Relaxed structures: RuNiSi4

In RuNiSi4, one Ru atom in 4 was replaced by Mn, Ag or Ir. All runs used one cell of 24 atoms, in which the atoms and the lattice relaxed.

Mn substituting for Ru in RuNiSi4 (P4/mmm), 1 in 4, spin-polarized, relaxed in PBE (VASP):
{"group": "I4/mmm", "cell": {"a": 7.775, "c": 11.184}, "sites": [["Mn", "2a", 0, 0, 0], ["Ni", "8f", 0.25, 0.25, 0.25], ["Ru", "2b", 0, 0, 0.5], ["Ru", "4c", 0, 0.5, 0], ["Si", "16n", 0, 0.2444, 0.1283], ["Si", "16n", 0, 0.2503, 0.3677]]}

Ag substituting for Ru in RuNiSi4 (P4/mmm), 1 in 4, relaxed in PBE (VASP):
{"group": "I-42m", "cell": {"a": 7.861, "c": 11.328}, "sites": [["Ag", "2a", 0, 0, 0], ["Ni", "8i", 0.226, 0.226, 0.2423], ["Ru", "2b", 0, 0, 0.5], ["Ru", "4c", 0, 0.5, 0], ["Si", "16j", 0.0138, 0.2491, 0.6286], ["Si", "16j", 0.0272, 0.2616, 0.8627]]}

Ir substituting for Ru in RuNiSi4 (P4/mmm), 1 in 4, relaxed in PBE (VASP):
{"group": "I4/mmm", "cell": {"a": 7.836, "c": 11.213}, "sites": [["Ir", "2a", 0, 0, 0], ["Ni", "8f", 0.25, 0.25, 0.25], ["Ru", "2b", 0, 0, 0.5], ["Ru", "4c", 0, 0.5, 0], ["Si", "16n", 0, 0.2498, 0.3692], ["Si", "16n", 0, 0.2525, 0.1322]]}
